Relaxed structures: SnGeSe4

In SnGeSe4, every Se atom was replaced by S or Te. Each began in the structure of SnGeSe4, and the atoms and the lattice relaxed within its symmetry.

SnGeSe4 (P-42c), relaxed in PBEsol (GPAW):
{"group": "P-42c", "cell": {"a": 5.824, "c": 9.947}, "sites": [["Ge", "2b", 0, 0.5, 0.75], ["Se", "8n", 0.2664, 0.2775, 0.6243], ["Sn", "2e", 0, 0, 0]]}

SnGeS4 (P-42c), relaxed in r2SCAN (VASP):
{"group": "P-42c", "cell": {"a": 5.676, "c": 9.473}, "sites": [["Ge", "2b", 0, 0.5, 0.75], ["S", "8n", 0.2475, 0.2768, 0.6265], ["Sn", "2e", 0, 0, 0]]}

SnGeTe4 (P-42c), relaxed in PBEsol (GPAW):
{"group": "P-42c", "cell": {"a": 5.998, "c": 11.321}, "sites": [["Ge", "2b", 0, 0.5, 0.75], ["Sn", "2e", 0, 0, 0], ["Te", "8n", 0.279, 0.2882, 0.1228]]}

SnGeTe4 (P-42c), relaxed in r2SCAN (VASP) (doubtful: it relaxed to a cell whose proportions differ from the given one's by over 8%):
{"group": "P-42c", "cell": {"a": 6.451, "c": 10.785}, "sites": [["Ge", "2b", 0, 0.5, 0.75], ["Sn", "2e", 0, 0, 0], ["Te", "8n", 0.2605, 0.2759, 0.6236]]}

SnGeS4 (P-42c), held on the lattice of SnGeSe4, relaxed in PBEsol (GPAW):
{"group": "P-42c", "cell": {"a": 5.824, "c": 9.947}, "sites": [["Ge", "2b", 0, 0.5, 0.75], ["S", "8n", 0.2349, 0.2788, 0.6241], ["Sn", "2e", 0, 0, 0]]}

SnGeS4 (P-42c), held on the lattice of SnGeSe4, relaxed in r2SCAN (VASP):
{"group": "P-42c", "cell": {"a": 5.98, "c": 9.9}, "sites": [["Ge", "2b", 0, 0.5, 0.75], ["S", "8n", 0.2232, 0.2796, 0.6238], ["Sn", "2e", 0, 0, 0]]}
